HfVW2 (Cmmm)

This crystal was modelled from NbVW2 (Cmmm) by replacing Nb by Hf.

Method
We optimised the atoms and lattice with plane-wave r2SCAN in our DFT code, keeping the symmetry. For comparison we relaxed it with the hybrid HSE06 (our DFT code).

Computing times, on virtual CPUs of a shared AMD EPYC server
Method | k-points | One run
r2SCAN (our DFT code) | 14×14×4 | 50 s on 1 CPU
r2SCAN+rVV10 (VASP) | 14×14×4 | not given
HSEsol (our DFT code) | 11×11×3 | 55 s on 2 CPUs
HSE06 (our DFT code) | 11×11×3 | 63 s on 2 CPUs
PBEsol+DMFT (w2dynamics) | 16×16×4 | not given
One run is the wall time to compute the 4-atom cell from scratch, at fixed geometry with those k-points, plus any analysis of its bands, orbitals and charges, which differs between methods. DMFT's k-points and times are for primitive cells, which can have fewer atoms, and one run covers its bands and all the iterations of its loop.

The plasma energy is the unscreened one, from the bands' slopes on the Fermi surface, which was sampled on a fine grid of its own, and not on the k-mesh. It is not the plasmon's energy, which is shifted by transitions between bands. Among metals that have been measured, Drude fits to optical data mostly come within 10% of such values for simple and noble metals. They are up to about 40% lower for transition metals and their compounds, and lower still for strongly correlated ones. The mean over directions is a root mean square. Spin-orbit coupling can matter with Hf and W: in tests on metals with 5d elements, it lowered the plasma energy by 5% typically and 17% at most. The resistivity is only the part that phonons cause in a perfect, ordered crystal, by the Boltzmann equation with harmonic phonons and no thermal expansion. In tests, half of 74 compounds measured 1.1 to 2 times r2SCAN's value, or 1.2 to 2.1 times PBEsol's, in part from their defects. A quarter measured more, carbides often several times as much, and a few about a third less than was computed. Spin-orbit coupling is left out, and can matter with Hf or W: in tests with Ta, W, Re, Ir and Pt, leaving it out put the resistivity 4 to 36% low. The mean over directions is the inverse of the mean conductivity, and is near a polycrystal's value. HSE06 tends to make a metal's bands too wide and its moments too large, so a GGA is often nearer to measurement.

Structure
The crystal is orthorhombic (Cmmm). Its primitive cell in POSCAR format:
HfVW2
1.0
1.5944 -2.3196 0
1.5944 2.3196 0
0 0 8.8333
V Hf W
1 1 2
Direct
0 0 0.5
0 0 0
0.5 0.5 0.2709
0.5 0.5 0.7291

Properties
Property | Method and value
Formation energy (eV/atom) | r2SCAN gives 0.099, HSE06 gives 0.137
Volume per atom (Å³) | r2SCAN gives 16.33, HSE06 gives 16.31
Resistivity from phonons at 300 K (mean over directions), in μΩ cm | r2SCAN gives 18.3
Drude plasma energy (mean over directions), in eV | r2SCAN gives 6.30

It has no band gap in r2SCAN, and the states at the Fermi level are mainly W d, V d and Hf d. It has none in HSEsol or HSE06 either. Dynamical mean-field theory (PBEsol+DMFT in w2dynamics; U = 4.9 eV and J = 0.64 eV on V d) describes the paramagnet at 600 K. Such results depend on U and J. The paramagnet is a Fermi liquid. It has a mass enhancement of 1.1 and no large unscreened d moment.

Stability
At 0 K, r2SCAN finds no imaginary vibration in a supercell of 200 atoms. In r2SCAN it is unstable against its elements.